Relaxed structures from a DFT study of interstitial As in ZrO2 (P21/c)

They can include metastable forms and reference structures, such as a clean host or a free molecule. Learned potentials proposed many of the starting structures, and made any amorphous part.

A periodic cell (AsO96Zr48, charge -1), relaxed in r2SCAN:
145
Lattice="-4.2916 10.4506 -5.2504 -4.2916 -10.4506 -5.2504 -6.8758 0 10.5295" pbc="T T T"
Zr -7.689 0.232 -8.959
O -8.782 -1.353 -7.744
O -6.936 0.89 -7.058
O -6.932 -4.369 -7.047
Zr -10.401 -0.319 -6.707
Zr -8.113 -2.831 -6.351
Zr -8.169 2.411 -6.316
O -6.368 -1.739 -6.096
O -6.388 3.489 -6.068
O -4.531 -9.172 -5.352
O -4.527 -3.95 -5.378
O -4.54 1.264 -5.363
O -4.528 6.494 -5.36
O -9.563 1.066 -5.245
O -9.213 -1.359 -5.104
O -7.383 -3.392 -4.456
O -7.35 1.756 -4.398
O -7.339 6.979 -4.413
Zr -5.646 -7.567 -4.157
Zr -5.62 -2.377 -4.167
Zr -5.631 2.824 -4.152
Zr -10.783 -2.438 -4.119
Zr -5.605 8.054 -4.138
Zr -8.514 -4.978 -3.754
Zr -3.358 -5.01 -3.757
O -6.658 -5.815 -3.666
Zr -8.522 0.176 -3.683
Zr -3.392 0.21 -3.721
Zr -8.528 5.441 -3.715
Zr -3.396 5.437 -3.724
O -11.941 -0.86 -3.467
O -6.763 -0.854 -3.438
O -6.789 4.365 -3.44
O -4.896 -3.812 -2.754
O -4.992 -9.146 -2.725
O -10.124 -3.891 -2.718
O -10.128 1.347 -2.711
O -4.957 1.345 -2.725
O -4.967 6.561 -2.73
O -4.308 -6.49 -2.566
O -9.637 -1.353 -2.487
O -4.456 -1.32 -2.497
O -9.626 3.871 -2.501
O -4.475 3.874 -2.507
O -7.715 -4.206 -1.926
O -2.603 -4.325 -1.814
O -12.944 0.859 -1.797
O -7.788 0.859 -1.773
O -2.629 0.86 -1.805
O -7.809 6.046 -1.776
As -6.697 -7.803 -1.656
Zr -5.968 -5.297 -1.611
Zr -11.207 -0.212 -1.514
Zr -6.042 -0.216 -1.498
Zr -6.05 4.985 -1.514
Zr -8.968 -2.84 -1.095
Zr -3.773 -2.8 -1.096
Zr -8.978 2.384 -1.095
Zr -3.823 2.376 -1.091
Zr -8.993 7.577 -1.094
O -2.076 3.449 -0.852
O -12.381 -1.757 -0.814
O -7.245 -1.722 -0.793
O -2.055 -1.731 -0.809
O -7.233 3.466 -0.81
O -7.184 8.533 -0.832
O -7.513 -6.427 -0.61
O -10.538 -3.972 -0.1
O -5.352 -3.928 -0.118
O -10.552 1.258 -0.092
O -5.407 1.263 -0.093
O -5.388 6.448 -0.095
O -10.557 6.478 -0.092
O -10.134 -6.521 0.147
O -4.889 -6.467 0.147
O -10.068 -1.275 0.132
O -4.9 -1.27 0.13
O -10.061 3.943 0.133
O -4.895 3.934 0.123
O -8.25 -8.67 0.818
O -13.376 -3.481 0.85
O -8.203 -3.533 0.808
O -13.374 1.743 0.848
O -8.229 1.745 0.841
O -3.067 1.712 0.818
O -8.246 6.954 0.856
Zr -6.493 -7.621 1.083
Zr -11.638 -2.398 1.123
Zr -6.49 -2.417 1.099
Zr -11.64 2.823 1.129
Zr -6.486 2.833 1.112
Zr -9.389 -5.036 1.547
Zr -9.401 0.211 1.541
Zr -4.25 0.18 1.569
Zr -9.421 5.43 1.55
O -12.826 -0.866 1.821
O -7.686 -0.892 1.814
O -2.497 -0.869 1.809
O -12.77 4.393 1.807
O -7.68 4.354 1.821
O -7.709 -6.169 1.919
O -10.971 -3.892 2.522
O -5.837 -3.929 2.512
O -10.978 1.338 2.534
O -5.864 1.354 2.534
O -10.972 6.579 2.541
O -5.404 -1.435 2.717
O -5.347 3.898 2.744
O -10.506 -6.579 2.758
O -10.504 -1.35 2.757
O -10.492 3.87 2.769
O -10.481 9.115 2.759
O -8.649 -4.357 3.46
O -8.659 0.847 3.471
O -8.661 6.085 3.476
O -3.767 0.442 3.588
Zr -6.917 -5.473 3.749
Zr -12.084 -0.204 3.744
Zr -6.914 -0.248 3.732
Zr -6.931 5.006 3.742
Zr -12.071 -5.448 3.756
Zr -12.076 5 3.76
Zr -9.836 -8.057 4.176
Zr -9.831 -2.832 4.162
Zr -9.838 2.382 4.171
Zr -4.822 2.392 4.192
Zr -9.837 7.621 4.176
O -8.095 -1.749 4.445
O -8.109 3.462 4.444
O -8.105 -6.981 4.477
O -6.321 1.219 5.187
O -10.905 -6.483 5.352
O -10.922 -1.264 5.385
O -5.756 -1.295 5.371
O -10.922 3.957 5.391
O -10.908 9.189 5.399
O -9.066 -3.458 6.08
O -9.108 1.749 6.106
Zr -7.341 -2.393 6.374
Zr -7.383 2.821 6.399
Zr -5.101 0.21 6.779
O -8.518 -0.863 7.081
O -8.538 4.363 7.078
O -6.684 1.339 7.795
Zr -7.764 -0.203 9.008

A periodic cell (AsO48Zr24, charge -1), relaxed in r2SCAN:
73
Lattice="6.0144 -5.2253 -5.2696 6.0144 5.2253 -5.2696 3.4302 0 10.5104" pbc="T T T"
O 8.518 0.857 -7.127
Zr 10.274 -0.225 -6.806
Zr 7.383 -2.775 -6.412
Zr 7.333 2.357 -6.416
O 9.067 -1.697 -6.057
O 10.849 1.283 -5.42
O 11.413 -1.25 -5.176
O 6.251 -1.243 -5.171
O 6.196 3.968 -5.23
O 8.101 -3.49 -4.494
O 8.065 1.718 -4.486
Zr 9.814 -2.395 -4.195
Zr 9.807 2.787 -4.204
Zr 6.901 0.204 -3.745
Zr 12.119 0.224 -3.633
O 8.606 -0.878 -3.459
O 5.284 -3.919 -2.821
O 5.312 1.346 -2.774
O 10.471 1.306 -2.749
O 10.855 -1.496 -2.584
O 5.796 -1.356 -2.554
O 5.808 3.876 -2.567
O 7.633 -4.356 -1.956
O 2.513 0.871 -1.817
O 7.634 0.864 -1.822
Zr 9.367 -0.257 -1.521
Zr 4.221 -0.232 -1.533
Zr 6.429 -2.88 -1.183
Zr 6.451 2.399 -1.127
O 8.174 3.463 -0.851
O 3.032 -1.753 -0.838
O 8.103 -1.74 -0.846
As 12.552 -0.197 -0.806
O 4.885 1.271 -0.15
O 9.973 1.266 -0.135
O 10.348 -1.412 0.147
O 5.359 -1.289 0.084
O 7.242 -3.67 0.547
O 7.189 1.761 0.809
O 12.302 1.885 0.834
Zr 8.792 -2.456 1.108
Zr 8.97 2.792 1.063
Zr 0.877 0.221 1.443
Zr 6.012 0.208 1.474
Zr 11.189 0.162 1.476
O 2.564 -0.926 1.753
O 7.717 -0.882 1.786
O 7.855 4.393 1.784
O 12.848 -1.037 1.89
O 9.769 -3.86 2.4
O 4.397 1.257 2.453
O 9.581 1.331 2.487
O 10.212 3.817 2.642
O 4.893 -1.358 2.689
O 10.039 -1.33 2.744
O 7.152 -3.559 2.986
O 6.716 0.823 3.383
Zr 8.79 5.144 3.557
Zr 3.3 -0.257 3.671
Zr 8.505 -0.2 3.709
Zr 5.609 -2.748 4.107
Zr 5.469 2.249 4.103
O 7.281 3.261 4.324
O 7.255 -1.539 4.555
O 9.255 -3.867 5.067
O 3.972 1.186 5.088
O 9.167 1.277 5.108
O 4.491 -1.278 5.305
O 6.361 1.681 6.013
Zr 8.083 -2.368 6.321
Zr 8.091 2.794 6.327
Zr 5.231 0.173 6.703
O 6.943 -0.852 7.094

A periodic cell (AsO48Zr24, charge -1), relaxed in r2SCAN:
73
Lattice="6.0144 -5.2253 -5.2696 6.0144 5.2253 -5.2696 3.4302 0 10.5104" pbc="T T T"
O 8.509 0.873 -7.021
Zr 10.254 -0.191 -6.748
Zr 7.368 -2.828 -6.364
Zr 7.371 2.451 -6.331
O 9.092 -1.747 -6.07
O 10.916 1.282 -5.318
O 6.256 -1.246 -5.147
O 11.384 -1.232 -5.117
O 6.235 3.993 -5.122
O 8.044 -3.427 -4.394
O 8.069 1.818 -4.38
Zr 9.824 -2.391 -4.095
Zr 9.823 2.854 -4.1
Zr 6.941 0.241 -3.696
Zr 11.998 0.221 -3.65
O 8.673 -0.785 -3.469
O 5.293 -3.839 -2.715
O 10.414 1.327 -2.676
O 5.325 1.364 -2.734
O 10.979 -1.357 -2.534
O 5.861 -1.325 -2.503
O 5.788 3.894 -2.491
O 7.513 -4.502 -1.768
O 2.551 0.875 -1.757
O 7.585 0.848 -1.743
O 12.654 0.606 -1.583
Zr 4.285 -0.203 -1.477
Zr 14.511 -0.188 -1.524
Zr 9.273 -0.258 -1.38
O 8.462 -2.131 -1.19
Zr 6.524 -2.825 -1.12
Zr 6.453 2.443 -1.071
Zr 11.505 2.375 -1.023
O 3.082 -1.732 -0.791
O 8.23 3.448 -0.817
O 4.908 1.276 -0.11
O 10.018 1.27 -0.029
O 5.402 -1.295 0.131
O 10.733 -1.284 0.059
O 8.204 -0.529 0.672
O 7.272 -3.433 0.767
O 12.369 1.807 0.879
O 7.146 1.925 0.894
Zr 9.162 -2.403 0.957
Zr 8.937 2.866 1.148
Zr 0.866 0.226 1.544
Zr 6.229 0.182 1.48
Zr 11.209 0.229 1.52
O 2.581 -0.81 1.772
O 12.958 -0.832 1.788
O 7.811 4.486 1.792
O 9.74 -3.886 2.501
As 7.209 -2.129 2.547
O 4.53 1.327 2.507
O 9.633 1.375 2.565
O 10.174 -1.282 2.722
O 4.72 -1.335 2.833
O 10.117 3.889 2.769
O 6.923 0.838 3.364
Zr 3.325 -0.186 3.75
Zr 8.688 -0.13 3.776
Zr 5.68 2.371 4.081
O 7.471 3.349 4.372
O 7.271 -1.591 4.522
O 9.16 -3.905 5.124
O 4.137 1.226 5.131
O 9.24 1.283 5.188
O 4.496 -1.276 5.445
O 6.402 1.724 6.06
Zr 8.113 -2.372 6.392
Zr 8.092 2.837 6.372
Zr 5.225 0.197 6.811
O 6.955 -0.864 7.124

A periodic cell (AsO48Zr24, charge +5), relaxed in HSE06:
73
Lattice="6.0144 -5.2253 -5.2696 6.0144 5.2253 -5.2696 3.4302 0 10.5104" pbc="T T T"
O 8.441 0.832 -7.062
Zr 10.149 -0.256 -6.844
Zr 7.311 2.41 -6.405
O 9.087 -1.816 -6.048
O 6.234 -1.218 -5.182
O 11.5 -1.227 -5.233
O 10.709 1.183 -5.227
O 6.186 3.954 -5.175
O 8.009 1.778 -4.424
Zr 10.153 -2.394 -4.332
O 8.012 -3.277 -4.19
Zr 9.666 2.894 -4.073
Zr 6.815 0.326 -3.823
Zr 12.08 0.207 -3.645
O 8.635 -1.02 -3.437
O 5.335 1.272 -2.751
O 5.218 -3.958 -2.656
As 7.839 -2.389 -2.697
O 10.469 1.397 -2.693
O 6.228 -1.671 -2.642
O 10.978 -1.281 -2.564
O 5.781 3.851 -2.57
O 7.633 -3.991 -1.922
O 7.706 0.856 -1.889
O 12.826 0.919 -1.821
O 2.423 0.867 -1.672
Zr 14.534 -0.212 -1.549
Zr 4.071 -0.133 -1.477
Zr 9.496 -0.05 -1.503
Zr 6.584 2.389 -1.166
O 8.243 -1.806 -1.088
O 8.225 3.575 -0.855
Zr 6.056 -2.925 -0.785
O 3.053 -1.773 -0.777
O 4.956 1.284 -0.14
O 10.064 1.331 -0.104
O 5.306 -1.266 0.119
O 10.438 -1.236 0.086
O 7.186 -3.495 0.764
O 7.228 1.778 0.767
O 12.364 1.755 0.8
Zr 8.983 -2.436 1.098
Zr 8.954 2.866 1.1
Zr 0.716 0.095 1.533
Zr 6.099 0.226 1.532
Zr 11.163 0.232 1.52
O 7.765 -0.895 1.727
O 12.862 -0.903 1.808
O 2.531 -0.758 1.849
O 7.783 4.371 1.842
O 9.644 -3.856 2.493
O 4.448 1.426 2.495
O 9.594 1.365 2.49
O 4.888 -1.28 2.75
O 10.059 -1.343 2.713
O 10.112 3.902 2.726
O 6.767 0.881 3.406
Zr 3.431 -0.173 3.746
Zr 8.505 -0.178 3.691
Zr 10.697 -2.718 4.13
Zr 5.623 -2.768 4.163
Zr 5.606 2.422 4.152
O 7.35 -1.72 4.446
O 7.298 3.511 4.453
O 4.013 1.292 5.142
O 9.151 1.301 5.109
O 9.25 -3.94 5.175
O 4.537 -1.223 5.378
O 6.326 1.717 6.069
Zr 8.042 -2.446 6.296
Zr 8.022 2.808 6.323
Zr 5.18 0.203 6.795
O 7.052 -0.856 7.161

A periodic cell (AsO48Zr24, charge +4, net moment 1 μB), relaxed in HSE06:
73
Lattice="6.0144 -5.2253 -5.2696 6.0144 5.2253 -5.2696 3.4302 0 10.5104" pbc="T T T"
O 8.441 0.833 -7.052
Zr 10.154 -0.251 -6.825
Zr 7.307 2.412 -6.396
O 9.085 -1.826 -6.076
O 6.22 -1.217 -5.197
O 11.461 -1.236 -5.202
O 10.734 1.206 -5.248
O 6.185 3.963 -5.169
O 8.001 1.804 -4.423
O 7.964 -3.321 -4.299
Zr 10.078 -2.407 -4.292
Zr 9.682 2.884 -4.093
Zr 6.833 0.314 -3.812
Zr 12.055 0.204 -3.66
O 8.628 -0.843 -3.514
O 5.211 -3.952 -2.662
As 8.011 -2.408 -2.681
O 6.337 -1.713 -2.675
O 5.328 1.276 -2.737
O 10.465 1.388 -2.698
O 5.781 3.86 -2.556
O 10.95 -1.304 -2.548
O 7.635 -4.053 -1.907
O 7.692 0.892 -1.866
O 12.808 0.905 -1.82
O 2.416 0.857 -1.698
Zr 14.521 -0.216 -1.551
Zr 4.072 -0.123 -1.472
Zr 9.467 -0.044 -1.506
Zr 6.551 2.401 -1.148
O 8.163 -1.742 -0.975
Zr 6.117 -2.907 -0.825
O 3.04 -1.759 -0.783
O 8.211 3.576 -0.838
O 4.936 1.293 -0.128
O 10.061 1.332 -0.107
O 5.309 -1.261 0.1
O 10.448 -1.231 0.085
O 7.187 -3.509 0.774
O 7.234 1.764 0.772
O 12.364 1.761 0.809
Zr 8.977 -2.417 1.089
Zr 8.948 2.866 1.1
Zr 0.729 0.126 1.531
Zr 6.096 0.224 1.532
Zr 11.17 0.232 1.521
O 7.76 -0.908 1.765
O 12.873 -0.894 1.807
O 2.538 -0.772 1.844
O 7.759 4.356 1.846
O 9.637 -3.863 2.482
O 4.507 1.357 2.484
O 9.598 1.365 2.489
O 4.891 -1.306 2.747
O 10.068 -1.341 2.708
O 10.103 3.901 2.725
O 6.789 0.885 3.415
Zr 3.423 -0.187 3.738
Zr 8.512 -0.186 3.698
Zr 10.695 -2.734 4.132
Zr 5.609 2.412 4.147
Zr 5.626 -2.776 4.166
O 7.341 -1.721 4.454
O 7.3 3.504 4.459
O 4.013 1.297 5.124
O 9.154 1.303 5.114
O 9.202 -3.946 5.157
O 4.534 -1.222 5.38
O 6.328 1.717 6.076
Zr 8.066 -2.448 6.302
Zr 8.033 2.811 6.334
Zr 5.179 0.207 6.793
O 7.073 -0.859 7.166

A periodic cell (AsO48Zr24, charge +3), relaxed in HSE06:
73
Lattice="6.0144 -5.2253 -5.2696 6.0144 5.2253 -5.2696 3.4302 0 10.5104" pbc="T T T"
O 8.539 0.861 -7.123
Zr 10.273 -0.239 -6.843
Zr 7.434 2.422 -6.374
Zr 7.444 -2.828 -6.345
O 9.126 -1.754 -6.105
O 10.922 1.242 -5.435
O 11.444 -1.282 -5.229
O 6.294 3.963 -5.158
O 6.226 -1.228 -5.127
O 8.151 1.76 -4.467
O 8.118 -3.464 -4.444
Zr 9.872 -2.412 -4.209
Zr 9.872 2.832 -4.223
Zr 12.067 0.137 -3.824
Zr 6.952 0.224 -3.772
O 8.723 -0.81 -3.549
O 5.349 -3.883 -2.781
O 5.382 1.343 -2.787
O 10.556 1.331 -2.76
O 11.042 -1.338 -2.623
O 5.822 3.882 -2.563
O 5.851 -1.369 -2.547
O 2.579 0.882 -1.863
O 12.957 1.028 -1.948
O 7.652 -4.395 -1.816
O 7.677 0.823 -1.831
Zr 9.445 -0.103 -1.714
Zr 4.307 -0.206 -1.573
Zr 6.415 -2.864 -1.175
O 8.369 -1.88 -1.082
Zr 6.508 2.402 -1.148
Zr 11.524 2.424 -1.041
O 8.279 3.439 -0.881
O 3.128 -1.736 -0.85
O 4.944 1.267 -0.179
O 10.617 -1.267 -0.075
O 10.064 1.251 -0.132
O 5.44 -1.28 0.052
As 9.313 -2.408 0.264
O 12.395 1.734 0.749
O 7.134 -3.437 0.802
O 7.227 1.791 0.795
Zr 8.95 2.843 1.068
Zr 0.925 0.215 1.514
Zr 6.072 0.218 1.45
Zr 11.225 0.221 1.538
O 2.671 -0.859 1.765
O 12.91 -0.902 1.776
O 7.78 -0.807 1.776
O 7.816 4.369 1.792
Zr 8.088 -2.684 2.435
O 4.542 1.336 2.437
O 9.658 1.353 2.496
O 9.673 -3.979 2.564
O 4.991 -1.381 2.696
O 10.156 3.863 2.715
O 10.037 -1.374 2.842
O 6.86 0.851 3.395
Zr 3.375 -0.247 3.621
Zr 8.642 -0.06 3.746
Zr 8.662 4.928 3.739
Zr 5.804 2.388 3.99
O 7.434 -1.804 4.257
O 7.422 3.492 4.401
O 4.103 1.337 4.972
O 9.231 -3.948 5.11
O 9.267 1.33 5.134
O 4.544 -1.222 5.334
O 6.392 1.74 5.977
Zr 8.153 -2.412 6.323
Zr 8.127 2.828 6.347
Zr 5.285 0.225 6.778
O 6.964 -0.88 6.997

A periodic cell (AsO48Zr24, charge +2, net moment 1 μB), relaxed in HSE06:
73
Lattice="6.0144 -5.2253 -5.2696 6.0144 5.2253 -5.2696 3.4302 0 10.5104" pbc="T T T"
O 8.489 0.881 -7.08
Zr 10.201 -0.204 -6.814
Zr 7.302 -2.78 -6.38
Zr 7.31 2.404 -6.377
O 9.097 -1.75 -6.053
O 10.818 1.257 -5.336
O 11.49 -1.216 -5.211
O 6.238 -1.267 -5.096
O 6.188 3.939 -5.149
O 8.155 -3.485 -4.399
O 8.032 1.742 -4.45
Zr 10.108 -2.407 -4.3
Zr 9.739 2.837 -4.125
Zr 6.797 0.295 -3.752
Zr 12.081 0.262 -3.72
O 8.596 -0.901 -3.49
As 7.985 -2.555 -2.782
O 5.309 1.393 -2.764
O 5.289 -3.876 -2.706
O 10.465 1.352 -2.728
O 10.963 -1.316 -2.565
O 5.642 -1.245 -2.468
O 5.787 3.898 -2.541
O 7.677 0.88 -1.866
O 7.669 -4.377 -1.805
O 2.45 0.932 -1.808
O 12.809 0.912 -1.834
Zr 4.131 -0.183 -1.52
Zr 14.524 -0.196 -1.543
Zr 9.447 -0.123 -1.516
Zr 6.546 2.399 -1.155
Zr 6.234 -2.773 -0.983
O 3.012 -1.729 -0.787
O 8.17 -1.681 -0.841
O 8.24 3.475 -0.832
O 4.951 1.286 -0.158
O 10.06 1.296 -0.115
O 10.496 -1.242 0.09
O 5.303 -1.261 0.158
O 7.179 -3.437 0.789
O 12.373 1.747 0.805
O 7.216 1.758 0.792
Zr 8.953 -2.392 1.081
Zr 8.94 2.854 1.109
Zr 0.79 0.099 1.55
Zr 6.088 0.202 1.537
Zr 11.18 0.239 1.521
O 2.568 -0.873 1.828
O 7.781 -0.885 1.816
O 12.897 -0.867 1.811
O 7.769 4.383 1.813
O 9.585 -3.848 2.5
O 4.543 1.332 2.475
O 9.613 1.359 2.499
O 10.093 -1.332 2.745
O 4.925 -1.345 2.758
O 10.067 3.904 2.751
O 6.81 0.882 3.43
Zr 3.399 -0.23 3.743
Zr 8.513 -0.208 3.725
Zr 5.613 2.402 4.137
Zr 5.625 -2.796 4.175
O 7.308 3.514 4.432
O 7.348 -1.719 4.472
O 4.011 1.296 5.114
O 9.156 1.273 5.125
O 9.247 -3.954 5.167
O 4.5 -1.245 5.388
O 6.321 1.749 6.045
Zr 8.021 2.835 6.333
Zr 8.044 -2.366 6.387
Zr 5.135 0.24 6.783
O 6.831 -0.854 7.083

A periodic cell (AsO48Zr24, charge +1), relaxed in HSE06:
73
Lattice="6.0144 -5.2253 -5.2696 6.0144 5.2253 -5.2696 3.4302 0 10.5104" pbc="T T T"
O 8.486 0.837 -7.075
Zr 10.211 -0.219 -6.766
Zr 7.283 -2.746 -6.372
Zr 7.306 2.353 -6.376
O 9.061 -1.743 -6.068
O 10.941 1.272 -5.373
O 6.259 -1.274 -5.176
O 11.422 -1.232 -5.154
O 6.099 3.873 -5.11
O 8.137 1.744 -4.478
O 8.115 -3.417 -4.395
Zr 9.896 -2.353 -4.172
Zr 9.916 2.746 -4.179
Zr 6.987 0.217 -3.784
Zr 6.695 -5.067 -3.654
Zr 12.116 0.209 -3.739
O 8.714 -0.838 -3.474
O 5.421 1.342 -2.797
O 10.535 1.332 -2.761
O 5.26 -3.853 -2.711
O 5.923 -1.373 -2.569
O 10.992 -1.353 -2.527
O 5.762 3.879 -2.483
O 7.638 -4.391 -1.848
O 7.701 0.87 -1.844
O 12.842 0.881 -1.828
O 2.6 0.954 -1.838
Zr 4.483 -0.162 -1.623
Zr 9.416 -0.223 -1.537
Zr 14.536 -0.235 -1.521
Zr 6.521 -2.848 -1.111
Zr 6.575 2.427 -1.119
O 3.075 -1.814 -0.883
O 8.246 -1.762 -0.843
O 8.265 3.519 -0.806
O 5.085 1.353 -0.168
O 10.088 1.272 -0.145
As 2.586 0.005 0
O 5.441 -1.279 0.071
O 10.541 -1.273 0.105
O 7.259 -3.495 0.796
O 7.314 1.748 0.8
O 12.385 1.757 0.801
Zr 8.978 -2.399 1.08
Zr 9.002 2.839 1.095
Zr 6.094 0.233 1.482
Zr 11.214 0.222 1.498
O 2.571 -0.951 1.828
O 7.789 -0.88 1.789
O 12.927 -0.874 1.806
O 7.819 4.352 1.83
O 9.674 -3.877 2.521
O 4.477 1.329 2.46
O 9.638 1.352 2.488
O 4.94 -1.348 2.708
O 10.094 -1.334 2.723
O 10.138 3.895 2.772
O 6.798 0.873 3.4
Zr 3.405 -0.203 3.72
Zr 8.515 -0.209 3.7
Zr 5.613 2.384 4.135
Zr 5.636 -2.827 4.15
O 7.355 -1.729 4.436
O 7.3 3.477 4.431
O 9.209 1.232 5.114
O 4.037 1.257 5.127
O 9.176 -3.947 5.158
O 4.563 -1.257 5.374
O 6.351 1.702 6.035
Zr 8.093 -2.378 6.341
Zr 8.04 2.795 6.351
Zr 5.194 0.202 6.782
O 6.973 -0.84 7.082

A periodic cell (AsO48Zr24, net moment 1 μB), relaxed in HSE06:
73
Lattice="6.0144 -5.2253 -5.2696 6.0144 5.2253 -5.2696 3.4302 0 10.5104" pbc="T T T"
O 8.507 0.868 -7.122
Zr 10.21 -0.207 -6.746
Zr 7.33 -2.802 -6.381
Zr 7.305 2.337 -6.379
O 9.027 -1.657 -5.995
O 10.944 1.287 -5.37
O 6.254 -1.291 -5.177
O 11.415 -1.225 -5.129
O 6.093 3.839 -5.077
O 8.17 1.662 -4.538
O 8.109 -3.418 -4.422
Zr 9.891 -2.344 -4.169
Zr 9.871 2.798 -4.165
Zr 6.991 0.2 -3.799
Zr 12.114 0.224 -3.731
O 8.689 -0.88 -3.418
O 8.454 4.016 -3.18
O 5.477 1.342 -2.83
O 10.543 1.347 -2.765
O 5.278 -3.862 -2.703
O 5.908 -1.366 -2.57
O 10.986 -1.339 -2.526
O 5.722 3.881 -2.445
O 2.783 1.28 -2.154
O 7.677 -4.341 -1.86
O 7.748 0.919 -1.87
O 12.866 0.917 -1.841
Zr 4.443 -0.106 -1.681
Zr 9.417 -0.222 -1.526
Zr 14.55 -0.237 -1.491
Zr 6.496 -2.832 -1.108
Zr 6.601 2.432 -1.123
O 3.061 -1.813 -0.861
O 8.216 -1.723 -0.81
O 8.193 3.612 -0.654
O 5.082 1.375 -0.191
O 10.092 1.28 -0.145
As 2.54 0.007 -0.049
O 5.419 -1.267 0.067
O 10.539 -1.282 0.108
O 7.281 -3.523 0.774
O 7.341 1.702 0.768
O 12.408 1.725 0.781
Zr 8.979 -2.398 1.08
Zr 8.997 2.857 1.129
Zr 6.086 0.235 1.458
Zr 11.213 0.219 1.492
Zr 0.733 0.111 1.672
O 7.763 -0.921 1.805
O 12.884 -0.924 1.839
O 7.785 4.316 1.901
O 4.473 1.323 2.45
O 9.679 -3.906 2.523
O 9.642 1.335 2.485
O 10.082 -1.351 2.725
O 4.945 -1.328 2.715
O 10.139 3.893 2.782
O 6.835 0.912 3.321
Zr 3.393 -0.242 3.734
Zr 8.517 -0.228 3.696
Zr 5.622 2.368 4.098
Zr 5.638 -2.83 4.155
O 7.33 -1.699 4.464
O 7.272 3.525 4.464
O 9.215 1.217 5.094
O 4.049 1.272 5.128
O 9.17 -3.954 5.175
O 4.552 -1.267 5.374
O 6.437 1.588 5.85
Zr 8.117 -2.396 6.345
Zr 8.005 2.781 6.363
Zr 5.218 0.248 6.766
O 6.934 -0.885 7.103

A periodic cell (AsO48Zr24, charge -1), relaxed in HSE06:
73
Lattice="6.0144 -5.2253 -5.2696 6.0144 5.2253 -5.2696 3.4302 0 10.5104" pbc="T T T"
O 8.289 0.471 -6.973
Zr 10.227 -0.302 -6.742
Zr 7.343 -2.85 -6.389
O 9.142 -1.859 -6.085
O 11.071 1.065 -5.288
O 6.285 -1.272 -5.2
O 11.422 -1.363 -5.118
O 6.204 3.949 -5.125
O 8.126 -3.532 -4.482
O 8.113 1.798 -4.496
Zr 9.843 -2.423 -4.162
Zr 9.843 2.855 -4.197
Zr 6.964 0.215 -3.776
Zr 12.093 0.184 -3.718
O 8.711 -0.841 -3.505
O 5.343 -3.9 -2.757
O 5.416 1.414 -2.763
O 10.513 1.374 -2.745
O 6.005 -1.24 -2.591
O 10.979 -1.336 -2.512
O 5.811 3.901 -2.476
O 7.721 0.919 -1.861
O 2.585 0.998 -1.949
O 7.687 -4.301 -1.842
O 12.834 0.87 -1.824
As 3.652 -2.569 -1.671
Zr 14.565 -0.195 -1.555
Zr 4.341 -0.072 -1.639
Zr 9.403 -0.201 -1.541
Zr 6.436 -2.802 -1.083
Zr 6.534 2.421 -1.093
O 8.21 -1.711 -0.829
O 8.223 3.531 -0.772
O 2.837 -1.219 -0.629
O 4.978 1.262 -0.133
O 10.063 1.283 -0.127
O 5.435 -1.25 0.149
O 10.542 -1.248 0.094
O 7.263 -3.473 0.819
O 7.282 1.736 0.807
O 12.392 1.73 0.788
Zr 8.962 -2.398 1.066
Zr 9.002 2.843 1.097
Zr 6.087 0.223 1.528
Zr 11.214 0.189 1.542
Zr 0.92 0.224 1.557
O 7.797 -0.858 1.804
O 12.971 -0.847 1.788
O 7.813 4.347 1.819
O 2.597 -0.93 1.919
O 9.636 -3.905 2.493
O 4.503 1.344 2.498
O 9.621 1.362 2.508
O 10.064 -1.414 2.688
O 4.965 -1.326 2.748
O 10.131 3.9 2.73
O 6.819 0.87 3.452
Zr 3.387 -0.211 3.729
Zr 8.551 -0.241 3.711
Zr 5.645 2.414 4.14
Zr 5.62 -2.837 4.151
Zr 10.664 2.403 4.169
O 7.37 -1.767 4.404
O 7.38 3.485 4.406
O 9.229 -3.955 5.127
O 9.174 1.244 5.148
O 4.067 1.28 5.128
O 4.55 -1.261 5.369
O 6.332 1.859 6.041
Zr 8.091 -2.33 6.335
Zr 8.092 2.852 6.353
Zr 5.224 0.264 6.741
O 7.072 -0.585 6.829

A periodic cell (AsO48Zr24, charge -2, net moment 1 μB), relaxed in HSE06:
73
Lattice="6.0144 -5.2253 -5.2696 6.0144 5.2253 -5.2696 3.4302 0 10.5104" pbc="T T T"
O 8.578 0.961 -7.169
Zr 10.291 -0.189 -6.807
Zr 7.395 -2.865 -6.402
O 9.21 -1.944 -6.263
Zr 7.347 2.408 -6.343
O 11.17 1.364 -5.511
O 11.551 -1.318 -5.21
O 6.221 4.005 -5.192
O 6.238 -1.322 -5.138
O 8.176 -3.629 -4.61
As 9.111 0.111 -4.432
O 7.873 2.117 -4.338
Zr 9.842 -2.449 -4.198
Zr 12.08 0.235 -3.805
Zr 6.769 0.149 -3.666
O 8.31 -1.652 -2.971
O 5.416 -3.881 -2.826
O 5.276 1.392 -2.71
O 10.647 1.492 -2.705
O 5.869 3.897 -2.558
O 5.721 -1.325 -2.483
O 11.03 -1.336 -2.533
O 7.737 -4.338 -1.866
O 2.488 0.786 -1.853
O 12.882 0.89 -1.871
O 7.636 0.835 -1.847
Zr 9.368 -0.253 -1.675
Zr 14.56 -0.211 -1.584
Zr 4.227 -0.213 -1.495
Zr 6.676 -2.759 -1.174
Zr 6.491 2.41 -1.128
O 8.27 3.454 -0.866
O 3.085 -1.757 -0.82
O 8.182 -1.529 -0.557
O 4.96 1.248 -0.108
O 10.085 1.248 -0.134
O 10.6 -1.296 0.105
O 5.392 -1.239 0.141
O 7.365 -3.523 0.772
O 7.286 1.709 0.782
O 12.417 1.711 0.756
Zr 9.009 -2.36 1.125
Zr 3.83 -2.345 1.101
Zr 8.984 2.809 1.071
Zr 0.927 0.216 1.49
Zr 6.093 0.215 1.534
Zr 11.212 0.225 1.49
O 2.72 -0.792 1.808
O 12.963 -0.845 1.777
O 7.802 4.337 1.779
O 7.776 -0.918 1.922
O 9.682 -3.885 2.489
O 9.638 1.327 2.5
O 4.55 1.355 2.51
O 10.148 -1.327 2.747
O 10.119 3.857 2.723
O 4.995 -1.283 2.77
O 6.853 0.9 3.447
Zr 3.421 -0.212 3.725
Zr 8.551 -0.229 3.746
Zr 5.649 2.413 4.148
Zr 5.646 -2.828 4.154
O 7.375 3.489 4.43
O 7.356 -1.725 4.463
O 9.216 -3.949 5.091
O 9.191 1.243 5.146
O 4.088 1.273 5.12
O 4.542 -1.278 5.377
O 6.399 1.748 6.074
Zr 8.105 -2.426 6.341
Zr 8.122 2.864 6.355
Zr 5.224 0.208 6.757
O 6.929 -0.885 7.045
